Crystal record: TmCo2InSn (P4/nmm)

The starting structure is that of YCu2Sn2 (P4/nmm), with Y replaced by Tm, Cu replaced by Co, and the Sn on one of its sites replaced by In.

Method
VASP relaxed the atoms and the lattice in PBE, with PBE PAW potentials (Co, In_d, Sn_d, Tm_3), a 520 eV cutoff, Gaussian smearing of 0.1 eV and 6×6×3 k-points along the computed cell's own vectors. The spins are collinear and spin–orbit coupling is left out, so no moment has an orbital part. An atom's moment is the part within a sphere round it, so the atoms' moments needn't add up to the cell's. In a test, a search of spin orders like the one below ended with antiparallel spins for three in four known antiferromagnets, and with parallel ones for seven in eight ferromagnets.

Computing times, on virtual CPUs of a shared Intel Xeon server
Method | k-points | Work | Runs | Total CPU time
PBE (VASP) | 6×6×3 | 1 cell of 10 atoms, relaxed | 7 | 8.2 h
A total includes any relaxation, mostly from another method's geometry, and further runs for band edges, spin states, other properties or references, whose cells and meshes can differ.

A machine-learned potential finds that the relaxed structure, once disturbed, distorts and gains about 12 meV per atom or more. The 4f electrons of Tm are frozen in the core, as in Tm³⁺, so no computed moment includes theirs. By Hund's rules the free ion has 7 μB, from spin and orbit together, and a crystal's field can lower that. The PBE formation energy is against the pure elements, each relaxed by the same method, and has no fitted corrections. In a test on known compounds, such values lay typically 0.05 eV per atom from measured enthalpies, and over 0.18 in one case of ten. It doesn't show whether the crystal is stable against other compounds.

Structure
The crystal is tetragonal, P4/nmm (No. 129, origin choice 1), with a = 4.136 Å, c = 11.091 Å. These and the sites are of the conventional cell, and the computed one has 10 atoms.

Element | Site | Position | Spin moment in PBE, without the 4f electrons of Tm (μB)
Co | 2a | 0, 0, 0 | 0.01
Co | 2c | 1/2, 0, 0.3508 | 0.49
In | 2b | 0, 0, 1/2 | 0.00
Sn | 2c | 1/2, 0, 0.1277 | 0.00
Tm | 2c | 0, 1/2, 0.2511 | 0.00

Results
Net spin moment of the 10-atom cell, without the 4f electrons of Tm: PBE gives 1.05 μB
Formation energy: PBE gives −0.155 eV/atom
Volume: PBE gives 18.98 Å³ per atom

In PBE the state given has parallel spins, and no gap or one of under 0.1 eV. Its spins started with sizes of 2.5 μB on Co. The crystal was first relaxed from a start with parallel spins, and two other patterns of signs were then tried at that geometry. The first state is the one given. The nearest other had antiparallel spins that cancel, and lay within 1 meV per atom of Co of it, above or below. So small a difference leaves the true order open. The relaxation kept the symmetry of the atoms and their starting spins. Any distortions of under 0.02 Å were then averaged out.